Relaxed structures: Sc4Ge3

The amount of Sn in Sc4Ge3 was varied, by putting it in place of one Ge atom in cells of 28 and 14 atoms. In each cell the atoms and the lattice relaxed.

Sc4Ge3 (I-43d), relaxed in PBEsol (our DFT code):
{"group": "I-43d", "cell": {"a": 8.172}, "sites": [["Ge", "12b", 0, 0.25, 0.875], ["Sc", "16c", 0.0691, 0.4309, 0.5691]]}

Sc4Ge3 (I-43d), relaxed in HSE06 (our DFT code):
{"group": "I-43d", "cell": {"a": 8.259}, "sites": [["Ge", "12b", 0, 0.25, 0.875], ["Sc", "16c", 0.0682, 0.4318, 0.5682]]}

Sc4Ge3 (I-43d), relaxed in HISS (our DFT code):
{"group": "I-43d", "cell": {"a": 8.245}, "sites": [["Ge", "12b", 0, 0.25, 0.875], ["Sc", "16c", 0.0682, 0.4318, 0.5682]]}

Sc4Ge3 (I-43d), relaxed in rev-vdW-DF2 (CP2K):
{"group": "I-43d", "cell": {"a": 8.268}, "sites": [["Ge", "12b", 0, 0.25, 0.875], ["Sc", "16c", 0.0692, 0.4308, 0.5692]]}

Sn substituting for Ge in Sc4Ge3 (I-43d), 8.33% Sn, relaxed in r2SCAN (our DFT code):
{"group": "P-4", "cell": {"a": 8.312, "c": 8.276}, "sites": [["Ge", "1d", 0.5, 0.5, 0.5], ["Ge", "2g", 0, 0.5, 0.2516], ["Ge", "4h", 0.1264, 0.7497, 0.6271], ["Ge", "4h", 0.2499, 0.3736, 0.8751], ["Sc", "4h", 0.069, 0.8153, 0.3124], ["Sc", "4h", 0.0727, 0.6712, 0.9429], ["Sc", "4h", 0.1823, 0.433, 0.5576], ["Sc", "4h", 0.3178, 0.4334, 0.1936], ["Sn", "1a", 0, 0, 0]]}

Sn substituting for Ge in Sc4Ge3 (I-43d), 8.33% Sn, relaxed in PBEsol (our DFT code):
{"group": "P-4", "cell": {"a": 8.225, "c": 8.192}, "sites": [["Ge", "1d", 0.5, 0.5, 0.5], ["Ge", "2g", 0, 0.5, 0.2519], ["Ge", "4h", 0.1262, 0.7498, 0.6278], ["Ge", "4h", 0.2499, 0.3729, 0.875], ["Sc", "4h", 0.0701, 0.8162, 0.3121], ["Sc", "4h", 0.0733, 0.6702, 0.9442], ["Sc", "4h", 0.1812, 0.4321, 0.5567], ["Sc", "4h", 0.3187, 0.4323, 0.1944], ["Sn", "1a", 0, 0, 0]]}

Sn substituting for Ge in Sc4Ge3 (I-43d), 8.33% Sn, relaxed in HSE06 (our DFT code):
{"group": "P-4", "cell": {"a": 8.315, "c": 8.277}, "sites": [["Ge", "1d", 0.5, 0.5, 0.5], ["Ge", "2g", 0, 0.5, 0.2515], ["Ge", "4h", 0.1264, 0.7497, 0.6271], ["Ge", "4h", 0.2497, 0.3736, 0.8751], ["Sc", "4h", 0.0691, 0.8156, 0.3122], ["Sc", "4h", 0.0729, 0.6716, 0.9432], ["Sc", "4h", 0.1821, 0.4328, 0.5574], ["Sc", "4h", 0.3181, 0.4333, 0.1937], ["Sn", "1a", 0, 0, 0]]}

Sn substituting for Ge in Sc4Ge3 (I-43d), 8.33% Sn, relaxed in HISS (our DFT code):
{"group": "P-4", "cell": {"a": 8.301, "c": 8.261}, "sites": [["Ge", "1d", 0.5, 0.5, 0.5], ["Ge", "2g", 0, 0.5, 0.2515], ["Ge", "4h", 0.1264, 0.7496, 0.6271], ["Ge", "4h", 0.2498, 0.3738, 0.8751], ["Sc", "4h", 0.0691, 0.8156, 0.3122], ["Sc", "4h", 0.073, 0.6716, 0.9432], ["Sc", "4h", 0.1822, 0.4328, 0.5574], ["Sc", "4h", 0.3181, 0.4334, 0.1937], ["Sn", "1a", 0, 0, 0]]}

Sn substituting for Ge in Sc4Ge3 (I-43d), 8.33% Sn, relaxed in rev-vdW-DF2 (CP2K):
{"group": "P-4", "cell": {"a": 8.324, "c": 8.29}, "sites": [["Ge", "1d", 0.5, 0.5, 0.5], ["Ge", "2g", 0, 0.5, 0.252], ["Ge", "4h", 0.1264, 0.7498, 0.6277], ["Ge", "4h", 0.2499, 0.3731, 0.875], ["Sc", "4h", 0.0703, 0.8162, 0.3122], ["Sc", "4h", 0.0736, 0.6698, 0.9442], ["Sc", "4h", 0.1813, 0.4322, 0.5567], ["Sc", "4h", 0.3187, 0.4324, 0.1945], ["Sn", "1a", 0, 0, 0]]}

Sn substituting for Ge in Sc4Ge3 (I-43d), 16.7% Sn, relaxed in r2SCAN (our DFT code):
{"group": "I-4", "cell": {"a": 8.366, "c": 8.296}, "sites": [["Ge", "2d", 0, 0.5, 0.75], ["Ge", "8g", 0.1276, 0.7494, 0.1269], ["Sc", "8g", 0.0675, 0.815, 0.8119], ["Sc", "8g", 0.0718, 0.6716, 0.4422], ["Sn", "2b", 0, 0, 0.5]]}

Sn substituting for Ge in Sc4Ge3 (I-43d), 16.7% Sn, relaxed in PBEsol (our DFT code):
{"group": "I-4", "cell": {"a": 8.276, "c": 8.213}, "sites": [["Ge", "2d", 0, 0.5, 0.75], ["Ge", "8g", 0.1281, 0.7495, 0.1275], ["Sc", "8g", 0.0687, 0.8159, 0.8117], ["Sc", "8g", 0.0724, 0.6705, 0.4434], ["Sn", "2b", 0, 0, 0.5]]}

Sn substituting for Ge in Sc4Ge3 (I-43d), 16.7% Sn, relaxed in HSE06 (our DFT code):
{"group": "I-4", "cell": {"a": 8.368, "c": 8.294}, "sites": [["Ge", "2d", 0, 0.5, 0.75], ["Ge", "8g", 0.1276, 0.7493, 0.1269], ["Sc", "8g", 0.0675, 0.8153, 0.8118], ["Sc", "8g", 0.072, 0.6719, 0.4426], ["Sn", "2b", 0, 0, 0.5]]}

Sn substituting for Ge in Sc4Ge3 (I-43d), 16.7% Sn, relaxed in HISS (our DFT code):
{"group": "I-4", "cell": {"a": 8.355, "c": 8.278}, "sites": [["Ge", "2d", 0, 0.5, 0.75], ["Ge", "8g", 0.1274, 0.7492, 0.1268], ["Sc", "8g", 0.0674, 0.8153, 0.8117], ["Sc", "8g", 0.0721, 0.6719, 0.4426], ["Sn", "2b", 0, 0, 0.5]]}

Sn substituting for Ge in Sc4Ge3 (I-43d), 16.7% Sn, relaxed in rev-vdW-DF2 (CP2K):
{"group": "I-4", "cell": {"a": 8.378, "c": 8.311}, "sites": [["Ge", "2d", 0, 0.5, 0.75], ["Ge", "8g", 0.1281, 0.7495, 0.1275], ["Sc", "8g", 0.0688, 0.8159, 0.8118], ["Sc", "8g", 0.0726, 0.67, 0.4436], ["Sn", "2b", 0, 0, 0.5]]}
